Relaxed structures: Sn4S5Te3

One point defect at a time was put into Sn4S5Te3: S vacancy (site 3 of 5); Sn vacancy (site 1 of 4); S interstitial. The perfect cell has 36 atoms. Its lattice was held, and the atoms relaxed.

Sn4S5Te3 (P3m1), relaxed in r2SCAN+D3(BJ):
{"group": "P3m1", "cell": {"a": 3.82, "c": 25.0}, "sites": [["S", "1a", 0, 0, 0.2686], ["S", "1a", 0, 0, 0.4976], ["S", "1a", 0, 0, 0.7276], ["S", "1b", "1/3", "2/3", 0.6149], ["S", "1c", "2/3", "1/3", 0.3851], ["Sn", "1b", "1/3", "2/3", 0.4412], ["Sn", "1b", "1/3", "2/3", 0.9314], ["Sn", "1c", "2/3", "1/3", 0.212], ["Sn", "1c", "2/3", "1/3", 0.6707], ["Te", "1a", 0, 0, 0.0066], ["Te", "1b", "1/3", "2/3", 0.1371], ["Te", "1c", "2/3", "1/3", 0.857]]}

A neutral S vacancy (site 3 of 5) in Sn4S5Te3 (P3m1), 36-atom cell, relaxed in r2SCAN+D3(BJ):
{"group": "P31m", "cell": {"a": 6.616, "c": 25.0}, "sites": [["S", "2b", "1/3", "2/3", 0.6182], ["S", "3c", 0, 0.3344, 0.3857], ["S", "3c", 0, 0.6662, 0.2729], ["S", "3c", 0, 0.6707, 0.7307], ["S", "3c", 0, 0.678, 0.5015], ["Sn", "1a", 0, 0, 0.3297], ["Sn", "1a", 0, 0, 0.7891], ["Sn", "2b", "1/3", "2/3", 0.3296], ["Sn", "2b", "1/3", "2/3", 0.787], ["Sn", "3c", 0, 0.3333, 0.0687], ["Sn", "3c", 0, 0.3622, 0.5567], ["Te", "1a", 0, 0, 0.1432], ["Te", "2b", "1/3", "2/3", 0.1432], ["Te", "3c", 0, 0.3363, 0.8622], ["Te", "3c", 0, 0.6667, 0.9934]]}

A neutral S vacancy (site 3 of 5) in Sn4S5Te3 (P3m1), 36-atom cell, relaxed in rVV10:
{"group": "P31m", "cell": {"a": 6.745, "c": 24.715}, "sites": [["S", "2b", "1/3", "2/3", 0.6219], ["S", "3c", 0, 0.336, 0.3909], ["S", "3c", 0, 0.6661, 0.2736], ["S", "3c", 0, 0.6755, 0.7227], ["S", "3c", 0, 0.6794, 0.5006], ["Sn", "1a", 0, 0, 0.333], ["Sn", "1a", 0, 0, 0.785], ["Sn", "2b", "1/3", "2/3", 0.3326], ["Sn", "2b", "1/3", "2/3", 0.7802], ["Sn", "3c", 0, 0.3332, 0.07], ["Sn", "3c", 0, 0.3633, 0.5574], ["Te", "1a", 0, 0, 0.1485], ["Te", "2b", "1/3", "2/3", 0.1484], ["Te", "3c", 0, 0.3407, 0.8619], ["Te", "3c", 0, 0.6669, 0.9899]]}

A neutral Sn vacancy (site 1 of 4) in Sn4S5Te3 (P3m1), 36-atom cell, relaxed in r2SCAN+D3(BJ):
{"group": "P31m", "cell": {"a": 6.616, "c": 25.0}, "sites": [["S", "1a", 0, 0, 0.6129], ["S", "2b", "1/3", "2/3", 0.6126], ["S", "3c", 0, 0.3319, 0.3826], ["S", "3c", 0, 0.456, 0.2496], ["S", "3c", 0, 0.6674, 0.5003], ["S", "3c", 0, 0.6684, 0.7291], ["Sn", "1a", 0, 0, 0.7859], ["Sn", "2b", "1/3", "2/3", 0.3414], ["Sn", "2b", "1/3", "2/3", 0.7853], ["Sn", "3c", 0, 0.3325, 0.0683], ["Sn", "3c", 0, 0.3329, 0.5562], ["Te", "1a", 0, 0, 0.1529], ["Te", "2b", "1/3", "2/3", 0.1837], ["Te", "3c", 0, 0.3345, 0.8605], ["Te", "3c", 0, 0.6773, 0.9937]]}

A neutral Sn vacancy (site 1 of 4) in Sn4S5Te3 (P3m1), 36-atom cell, relaxed in rVV10:
{"group": "P31m", "cell": {"a": 6.745, "c": 24.715}, "sites": [["S", "1a", 0, 0, 0.6155], ["S", "2b", "1/3", "2/3", 0.6151], ["S", "3c", 0, 0.324, 0.3891], ["S", "3c", 0, 0.4475, 0.2524], ["S", "3c", 0, 0.6676, 0.7215], ["S", "3c", 0, 0.6681, 0.4989], ["Sn", "1a", 0, 0, 0.78], ["Sn", "2b", "1/3", "2/3", 0.3479], ["Sn", "2b", "1/3", "2/3", 0.7792], ["Sn", "3c", 0, 0.3322, 0.0678], ["Sn", "3c", 0, 0.3326, 0.5569], ["Te", "1a", 0, 0, 0.1559], ["Te", "2b", "1/3", "2/3", 0.1849], ["Te", "3c", 0, 0.3361, 0.8614], ["Te", "3c", 0, 0.6778, 0.9897]]}

A neutral S interstitial in Sn4S5Te3 (P3m1), 36-atom cell, relaxed in r2SCAN+D3(BJ):
{"group": "P31m", "cell": {"a": 6.616, "c": 25.0}, "sites": [["S", "1a", 0, 0, 0.6109], ["S", "1a", 0, 0, 0.9568], ["S", "2b", "1/3", "2/3", 0.6111], ["S", "3c", 0, 0.3332, 0.3875], ["S", "3c", 0, 0.6665, 0.4989], ["S", "3c", 0, 0.6666, 0.2751], ["S", "3c", 0, 0.6709, 0.7217], ["Sn", "1a", 0, 0, 0.332], ["Sn", "1a", 0, 0, 0.7809], ["Sn", "2b", "1/3", "2/3", 0.332], ["Sn", "2b", "1/3", "2/3", 0.7767], ["Sn", "3c", 0, 0.3333, 0.5552], ["Sn", "3c", 0, 0.3355, 0.081], ["Te", "1a", 0, 0, 0.1507], ["Te", "2b", "1/3", "2/3", 0.1532], ["Te", "3c", 0, 0.3415, 0.853], ["Te", "3c", 0, 0.6445, 0.9946]]}

A neutral S interstitial in Sn4S5Te3 (P3m1), 36-atom cell, relaxed in rVV10:
{"group": "P31m", "cell": {"a": 6.745, "c": 24.715}, "sites": [["S", "1a", 0, 0, 0.612], ["S", "1a", 0, 0, 0.9525], ["S", "2b", "1/3", "2/3", 0.6124], ["S", "3c", 0, 0.333, 0.3917], ["S", "3c", 0, 0.6662, 0.4961], ["S", "3c", 0, 0.6664, 0.2752], ["S", "3c", 0, 0.6758, 0.7155], ["Sn", "1a", 0, 0, 0.3345], ["Sn", "1a", 0, 0, 0.7805], ["Sn", "2b", "1/3", "2/3", 0.3346], ["Sn", "2b", "1/3", "2/3", 0.7698], ["Sn", "3c", 0, 0.3332, 0.5544], ["Sn", "3c", 0, 0.3345, 0.0842], ["Te", "1a", 0, 0, 0.157], ["Te", "2b", "1/3", "2/3", 0.1586], ["Te", "3c", 0, 0.3545, 0.8545], ["Te", "3c", 0, 0.6413, 0.9919]]}
